Crystal record: YMnPtP2 (I-4m2)

YMnPtP2 was derived from YMnNiP2 (I-4m2) by replacing Ni by Pt.

VASP relaxed the cell in PBEsol, with PBE PAW potentials (P, Mn_pv, Y_sv, Pt), a 500 eV cutoff, Gaussian smearing of 0.1 eV. That geometry also served for the hybrid HSE06 (VASP). A copy was also relaxed with the machine-learned potential MACE-MPA-0 and SCAN+rVV10 (VASP).

Computing times, on virtual CPUs of a shared Intel Xeon server
Method | k-points | One run
PBEsol (VASP) | 10×10×10 | not given
r2SCAN (Quantum ESPRESSO) | 10×10×10 | 5.5 min on 16 CPUs
SCAN+rVV10 (VASP) | 10×10×10 | not given
N12-SX (VASP) | 8×8×8 | not given
HSE06 (VASP) | 8×8×8 | not given
MACE-MPA-0 | n/a | under 1 s on 1 CPU
PBEsol+DMFT (w2dynamics) | 14×14×14 | not given
One run is the wall time to compute the 5-atom cell from scratch, at fixed geometry with those k-points, plus any analysis of its bands, orbitals and charges, which differs between methods. N12-SX (VASP) takes its exact exchange from every second k-point along each axis. HSE06 (VASP) takes its exact exchange from every second k-point along each axis. DMFT's k-points and times are for primitive cells, which can have fewer atoms, and one run covers its bands and all the iterations of its loop.

The properties listed below are for a state with no moment on Mn. The formation energy's elemental references include antiferromagnetic fcc Mn and orthorhombic P. HSE06 tends to make a metal's bands too wide and its moments too large, so a GGA is often nearer to measurement. SCAN+rVV10 is the meta-GGA SCAN with nonlocal correlation for dispersion forces. The density of states is a broadened average over interpolated bands, and can be 20% or more from the value at the Fermi level itself.

The crystal is tetragonal (I-4m2). Its primitive cell in fractional coordinates:
a, b, c = 3.912, 3.912, 5.589 Å; α, β, γ = 110.49°, 69.51°, 90°
P 0.3811 0.6189 0.2378
P 0.6189 0.3811 0.7622
Mn 0.25 0.25 0.5
Pt 0.75 0.75 0.5
Y 0 0 0

At 0 K, MACE-MPA-0 finds no imaginary vibration in a supercell of 40 atoms.

Property | Method and value
Formation energy (eV/atom) | PBEsol gives −0.951, MACE-MPA-0 gives −0.912
Volume per atom (Å³) | PBEsol gives 14.87, MACE-MPA-0 gives 15.44, SCAN+rVV10 gives 14.80
Bulk modulus (GPa) | MACE-MPA-0 gives 130
Density of states at E_F (states/eV per atom) | PBEsol gives 0.50, HSE06 gives 0.26, SCAN+rVV10 gives 0.40

It has no band gap in PBEsol. It has none in N12-SX or HSE06 either. Dynamical mean-field theory (PBEsol+DMFT in w2dynamics; U = 6 eV and J = 0.76 eV on Mn d; a static U of 2 eV on P p) describes the paramagnet at 600 K. Such results depend on U and J, and some true Mott insulators stay metals. The paramagnet is a Fermi liquid. It has a mass enhancement of 1.6 and unscreened d moments of up to 0.8 μB.